Relaxed structures: PtSeTe

Sheets with different numbers of (0001) layers were taken from layered PtSeTe, stacked as in the bulk. Each sheet stands free in vacuum, and its atoms and in-plane lattice relaxed.

A sheet of PtSeTe (P3m1), 4 layers, relaxed in PBE+D3(BJ):
12
Lattice="3.9019 0 0 -1.9509 3.3791 0 0 0 31.3452" pbc="T T F"
Se 0 2.253 6.898
Pt 1.951 1.126 8.18
Te 0 0 9.549
Se 0 2.253 11.874
Pt 1.951 1.126 13.13
Te 0 0 14.529
Se 0 2.253 16.812
Pt 1.951 1.126 18.074
Te 0 0 19.476
Se 0 2.253 21.782
Pt 1.951 1.126 23.038
Te 0 0 24.467
